Hexagonal TaV2N3 from first principles

This crystal was derived from TaW2N3 (P63mc; itself made from WN by substitution) by replacing W by V.

Method
We optimised the atoms and lattice with plane-wave r2SCAN in our DFT code, keeping the symmetry. We then ran the hybrid HSE06 (our DFT code) on the result. For comparison we relaxed it with PBEsol (our DFT code) and the machine-learned potential MACE-MPA-0.

Computing times, on virtual CPUs of a shared AMD EPYC server
Method | k-points | One run
r2SCAN (our DFT code) | 13×13×2 | 72 s on 1 CPU
r2SCAN (VASP) | 13×13×2 | not given
PBEsol (our DFT code) | 13×13×2 | 29 s on 1 CPU
MS1 (VASP) | 13×13×2 | not given
SCAN (VASP) | 13×13×2 | not given
HSE06 (our DFT code) | 12×12×2 | 2.9 min on 6 CPUs
MACE-MPA-0 | n/a | under 1 s on 1 CPU
PBEsol+DMFT (w2dynamics) | 14×14×2 | not given
One run is the wall time to compute the 12-atom cell from scratch, at fixed geometry with those k-points, plus any analysis of its bands, orbitals and charges, which differs between methods. DMFT's k-points and times are for primitive cells, which can have fewer atoms, and one run covers its bands and all the iterations of its loop.

HSE06 tends to make a metal's bands too wide and its moments too large, so a GGA is often nearer to measurement. The density of states is a broadened average over interpolated bands, and can be 20% or more from the value at the Fermi level itself.

Structure
The crystal is hexagonal, P63mc (No. 186), with a = 3.055 Å, c = 16.869 Å. Its sites are N 2b (2/3, 1/3, 0.4956), 2b (2/3, 1/3, 0.1841), 2b (1/3, 2/3, 0.3392); Ta 2b (1/3, 2/3, 0.1140); V 2b (2/3, 1/3, 0.2915), 2b (1/3, 2/3, 0.4506).

Properties
Property | r2SCAN | HSE06 | PBEsol | MACE-MPA-0
Formation energy (eV/atom) | −0.949 | n/a | −0.920 | −0.885
Volume per atom (Å³) | 11.36 | n/a | 11.18 | 11.16
Bulk modulus (GPa) | n/a | n/a | 254 | 202
Density of states within 0.4 eV of E_F (states/eV per atom) | 0.52 | 0.32 | 0.54 | n/a
Shear modulus (GPa) | n/a | n/a | 63 | 12
Debye temperature from elasticity (K) | n/a | n/a | 423 | 188
Highest phonon at Γ (cm⁻¹) | n/a | n/a | 720 | 465

It has no band gap in r2SCAN, and the states at the Fermi level are mainly V d. It has none in HSE06 either. Dynamical mean-field theory (PBEsol+DMFT in w2dynamics; U = 5.8 eV and J = 0.64 eV on V d; a static U of 6 eV on N p) describes the paramagnet at 600 K. Such results depend on U and J, and some true Mott insulators stay metals. The paramagnet is a Fermi liquid. It has a mass enhancement of 1.3 and no large unscreened d moment.

Stability
At 0 K, PBEsol finds no imaginary vibration in a supercell of 600 atoms, though MACE-MPA-0 finds it unstable, with imaginary vibration in a supercell of 48 atoms (down to 69i cm⁻¹).